BaAl2ZrO6 (R-3)

This crystal was built from BaB2HfO6 (R-3) by replacing B by Al, then replacing Hf by Zr.

r2SCAN: meta-GGA DFT (VASP), gave the structure
HSE06: hybrid DFT (VASP), at the r2SCAN geometry
PBEsol: plane-wave DFT (VASP), relaxed for itself
RPA@r2SCAN: random-phase approximation (VASP), at the r2SCAN geometry

Computing times, on virtual CPUs of a shared Intel Xeon server
Method | k-points | One run
r2SCAN (VASP) | 6×6×6 | 4.3 min on 1 CPU
PBEsol (VASP) | 6×6×6 | 2.7 min on 1 CPU
revTPSS (VASP) | 6×6×6 | 3.8 min on 2 CPUs
TASK (VASP) | 6×6×6 | 4.4 min on 1 CPU
DD-r2SCANH (VASP) | 4×4×4 | 10 min on 16 CPUs
HSE06 (VASP) | 4×4×4 | 11 min on 16 CPUs
RPA@r2SCAN (VASP) | n/a | 93 min on 16 CPUs
HSE06+BSE (VASP) | 5×5×5 | 15 min on 16 CPUs
One run is the wall time to compute the 10-atom cell from scratch, at fixed geometry with those k-points, plus any analysis of its bands, orbitals and charges, which differs between methods. One run of DD-r2SCANH (VASP) leaves out the run for its permittivity. The time of a method with +BSE in its name includes its semilocal bands and screening, but not the run whose gap it borrows. The RPA's time for a cell covers about twenty starts of its program, on the primitive cell and several k-meshes, which count as one run.

The RPA's numerical error is about 5 meV per atom in a crystal with a clear gap and 15 in one without, or at times three times that, so it doesn't resolve smaller differences. Optical values are for the mean permittivity over polarisations, from direct transitions, broadened by 0.1 eV or more, and lack excitons, local fields and phonons. They have a k-mesh of their own (8×8×8), which can leave them a few per cent off. For HSE06 they come from the transitions of r2SCAN, all moved by the difference between the direct gaps, which can jump by a few tenths of an eV where that gap changes its k-point or its bands. The onset of absorption is not the band gap. In tests on known crystals, it was typically 23% too low in PBEsol and 8% too low in r2SCAN, but 9% too high with the hybrid HSE06. In tests on transparent crystals, the index at 589 nm was typically 11% too high in PBEsol and 6% too high in r2SCAN, and 3 or 4% off with the hybrid HSE06. In tests on known crystals, the index and extinction at 193 nm were typically 0.1 off, and at times 0.6. A method whose gap is too narrow can find absorption in a crystal that is really transparent at that wavelength.

Property | Method and value
Band gap (eV) | r2SCAN gives 4.50, HSE06 gives 5.56, PBEsol gives 4.12
Formation energy (eV/atom) | r2SCAN gives −3.362, PBEsol gives −3.156, RPA@r2SCAN gives −3.337
Volume per atom (Å³) | r2SCAN gives 14.44, PBEsol gives 14.28
Onset of strong absorption (10 per μm), in eV | r2SCAN gives 5.47, HSE06 gives 6.48, PBEsol gives 4.93
Reflectance at 589 nm (%) | r2SCAN gives 8.7, HSE06 gives 7.7, PBEsol gives 10.3
Refractive index at 589 nm | r2SCAN gives 1.83, HSE06 gives 1.77, PBEsol gives 1.95
Extinction coefficient at 193 nm | r2SCAN gives 0.60, HSE06 gives 0.13, PBEsol gives 0.55

In r2SCAN the valence edge is mainly O p. Local-orbital vdW-DF2 in the program SIESTA disagrees on the volume per atom, giving 15.57 Å³. Excitons were added by the Bethe-Salpeter equation (HSE06+BSE, in VASP), on PBEsol bands moved rigidly to the gap of HSE06. In tests, such excitons' binding energies lay up to 35% above those of published calculations. The ions are held still. In a polar crystal their screening weakens the real binding, at times severalfold if it is well under 1 eV. The equation's k-mesh and limited bands can put its refractive index 5% off, or 10% near the absorption edge. HSE06's gap is often 1 to 3 eV too narrow in a wide-gap crystal, and about 1 eV in a thin film, which puts the excitons too low by as much, and an index up to 15% too high. In HSE06+BSE, the lowest direct exciton's binding energy is 0.81 eV, the lowest bright exciton's energy is 4.79 eV, the onset of strong absorption is 4.76 eV and the mean refractive index at 589 nm is 1.91. The binding energy counts from the smallest direct gap, and that exciton is bright.

At 0 K, PBEsol finds no imaginary vibration at the zone centre.

The crystal is trigonal, R-3 (No. 148, hexagonal axes), with a = 5.147 Å, c = 18.879 Å. Its sites are Al 6c (0, 0, 0.1735); O 18f (0.3290, 0.0215, 0.1133); Ba 3a (0, 0, 0); Zr 3b (0, 0, 1/2). Zr has 6 O at 2.10 Å.